Relaxed structures: SrMnO3

In SrMnO3, every Mn atom was replaced by Ti or Zr. Each began in the structure of SrMnO3, and the atoms and the lattice relaxed within its symmetry.

SrTiO3 (Pm-3m), held on the lattice of SrMnO3, relaxed in PBEsol (VASP):
{"group": "Pm-3m", "cell": {"a": 3.79}, "sites": [["O", "3c", 0, 0.5, 0.5], ["Sr", "1a", 0, 0, 0], ["Ti", "1b", 0.5, 0.5, 0.5]]}
